Relaxed structures: MoNi6Al

In MoNi6Al, every Ni atom was replaced by Cu, Pd or Au. Each began in the structure of MoNi6Al, and the atoms and the lattice relaxed within its symmetry.

MoNi6Al (P4/mmm), relaxed in r2SCAN+rVV10:
{"group": "P4/mmm", "cell": {"a": 3.55, "c": 7.092}, "sites": [["Al", "1b", 0, 0, 0.5], ["Mo", "1a", 0, 0, 0], ["Ni", "1c", 0.5, 0.5, 0], ["Ni", "1d", 0.5, 0.5, 0.5], ["Ni", "4i", 0, 0.5, 0.2503]]}

MoNi6Al (P4/mmm), relaxed in HISS:
{"group": "P4/mmm", "cell": {"a": 3.524, "c": 7.113}, "sites": [["Al", "1b", 0, 0, 0.5], ["Mo", "1a", 0, 0, 0], ["Ni", "1c", 0.5, 0.5, 0], ["Ni", "1d", 0.5, 0.5, 0.5], ["Ni", "4i", 0, 0.5, 0.2494]]}

MoNi6Al (P4/mmm), relaxed in HSE06:
{"group": "P4/mmm", "cell": {"a": 3.545, "c": 7.13}, "sites": [["Al", "1b", 0, 0, 0.5], ["Mo", "1a", 0, 0, 0], ["Ni", "1c", 0.5, 0.5, 0], ["Ni", "1d", 0.5, 0.5, 0.5], ["Ni", "4i", 0, 0.5, 0.2491]]}

MoCu6Al (P4/mmm), unstable to distortion according to a learned potential, relaxed in PBEsol:
{"group": "P4/mmm", "cell": {"a": 4.218, "c": 5.56}, "sites": [["Al", "1b", 0, 0, 0.5], ["Cu", "1c", 0.5, 0.5, 0], ["Cu", "1d", 0.5, 0.5, 0.5], ["Cu", "4i", 0, 0.5, 0.2497], ["Mo", "1a", 0, 0, 0]]}

MoCu6Al (P4/mmm), unstable to distortion according to a learned potential, relaxed in r2SCAN+rVV10:
{"group": "P4/mmm", "cell": {"a": 4.209, "c": 5.586}, "sites": [["Al", "1b", 0, 0, 0.5], ["Cu", "1c", 0.5, 0.5, 0], ["Cu", "1d", 0.5, 0.5, 0.5], ["Cu", "4i", 0, 0.5, 0.2505], ["Mo", "1a", 0, 0, 0]]}

MoCu6Al (P4/mmm), unstable to distortion according to a learned potential, relaxed in HISS:
{"group": "P4/mmm", "cell": {"a": 4.283, "c": 5.559}, "sites": [["Al", "1b", 0, 0, 0.5], ["Cu", "1c", 0.5, 0.5, 0], ["Cu", "1d", 0.5, 0.5, 0.5], ["Cu", "4i", 0, 0.5, 0.2466], ["Mo", "1a", 0, 0, 0]]}

MoCu6Al (P4/mmm), unstable to distortion according to a learned potential, relaxed in HSE06:
{"group": "P4/mmm", "cell": {"a": 4.293, "c": 5.569}, "sites": [["Al", "1b", 0, 0, 0.5], ["Cu", "1c", 0.5, 0.5, 0], ["Cu", "1d", 0.5, 0.5, 0.5], ["Cu", "4i", 0, 0.5, 0.2472], ["Mo", "1a", 0, 0, 0]]}

MoPd6Al (P4/mmm), spin-polarized, relaxed in HISS (doubtful):
{"group": "P4/mmm", "cell": {"a": 3.895, "c": 7.776}, "sites": [["Al", "1b", 0, 0, 0.5], ["Mo", "1a", 0, 0, 0], ["Pd", "1c", 0.5, 0.5, 0], ["Pd", "1d", 0.5, 0.5, 0.5], ["Pd", "4i", 0, 0.5, 0.2525]]}

MoPd6Al (P4/mmm), spin-polarized, relaxed in HSE06:
{"group": "P4/mmm", "cell": {"a": 3.895, "c": 7.766}, "sites": [["Al", "1b", 0, 0, 0.5], ["Mo", "1a", 0, 0, 0], ["Pd", "1c", 0.5, 0.5, 0], ["Pd", "1d", 0.5, 0.5, 0.5], ["Pd", "4i", 0, 0.5, 0.2511]]}

MoAu6Al (P4/mmm), spin-polarized, not the ground state, unstable to distortion according to a learned potential, relaxed in PBEsol:
{"group": "P4/mmm", "cell": {"a": 4.168, "c": 7.695}, "sites": [["Al", "1b", 0, 0, 0.5], ["Au", "1c", 0.5, 0.5, 0], ["Au", "1d", 0.5, 0.5, 0.5], ["Au", "4i", 0, 0.5, 0.2527], ["Mo", "1a", 0, 0, 0]]}

MoAu6Al (P4/mmm), spin-polarized, not the ground state, unstable to distortion according to a learned potential, relaxed in r2SCAN+rVV10:
{"group": "P4/mmm", "cell": {"a": 4.187, "c": 7.757}, "sites": [["Al", "1b", 0, 0, 0.5], ["Au", "1c", 0.5, 0.5, 0], ["Au", "1d", 0.5, 0.5, 0.5], ["Au", "4i", 0, 0.5, 0.2558], ["Mo", "1a", 0, 0, 0]]}

MoAu6Al (P4/mmm), spin-polarized, not the ground state, unstable to distortion according to a learned potential, relaxed in HISS (doubtful):
{"group": "P4/mmm", "cell": {"a": 4.162, "c": 8.033}, "sites": [["Al", "1b", 0, 0, 0.5], ["Au", "1c", 0.5, 0.5, 0], ["Au", "1d", 0.5, 0.5, 0.5], ["Au", "4i", 0, 0.5, 0.2585], ["Mo", "1a", 0, 0, 0]]}

MoAu6Al (P4/mmm), spin-polarized, not the ground state, unstable to distortion according to a learned potential, relaxed in HSE06:
{"group": "P4/mmm", "cell": {"a": 4.16, "c": 8.031}, "sites": [["Al", "1b", 0, 0, 0.5], ["Au", "1c", 0.5, 0.5, 0], ["Au", "1d", 0.5, 0.5, 0.5], ["Au", "4i", 0, 0.5, 0.2567], ["Mo", "1a", 0, 0, 0]]}

MoCu6Al (P4/mmm), held on the lattice of MoNi6Al, relaxed in r2SCAN:
{"group": "P4/mmm", "cell": {"a": 3.56, "c": 7.113}, "sites": [["Al", "1b", 0, 0, 0.5], ["Cu", "1c", 0.5, 0.5, 0], ["Cu", "1d", 0.5, 0.5, 0.5], ["Cu", "4i", 0, 0.5, 0.2569], ["Mo", "1a", 0, 0, 0]]}

MoCu6Al (P4/mmm), held on the lattice of MoNi6Al, relaxed in PBEsol:
{"group": "P4/mmm", "cell": {"a": 3.551, "c": 7.099}, "sites": [["Al", "1b", 0, 0, 0.5], ["Cu", "1c", 0.5, 0.5, 0], ["Cu", "1d", 0.5, 0.5, 0.5], ["Cu", "4i", 0, 0.5, 0.2564], ["Mo", "1a", 0, 0, 0]]}

MoCu6Al (P4/mmm), held on the lattice of MoNi6Al, relaxed in r2SCAN+rVV10:
{"group": "P4/mmm", "cell": {"a": 3.55, "c": 7.092}, "sites": [["Al", "1b", 0, 0, 0.5], ["Cu", "1c", 0.5, 0.5, 0], ["Cu", "1d", 0.5, 0.5, 0.5], ["Cu", "4i", 0, 0.5, 0.2569], ["Mo", "1a", 0, 0, 0]]}

MoCu6Al (P4/mmm), held on the lattice of MoNi6Al, relaxed in HISS:
{"group": "P4/mmm", "cell": {"a": 3.524, "c": 7.11}, "sites": [["Al", "1b", 0, 0, 0.5], ["Cu", "1c", 0.5, 0.5, 0], ["Cu", "1d", 0.5, 0.5, 0.5], ["Cu", "4i", 0, 0.5, 0.2565], ["Mo", "1a", 0, 0, 0]]}

MoCu6Al (P4/mmm), held on the lattice of MoNi6Al, relaxed in HSE06:
{"group": "P4/mmm", "cell": {"a": 3.545, "c": 7.13}, "sites": [["Al", "1b", 0, 0, 0.5], ["Cu", "1c", 0.5, 0.5, 0], ["Cu", "1d", 0.5, 0.5, 0.5], ["Cu", "4i", 0, 0.5, 0.2566], ["Mo", "1a", 0, 0, 0]]}
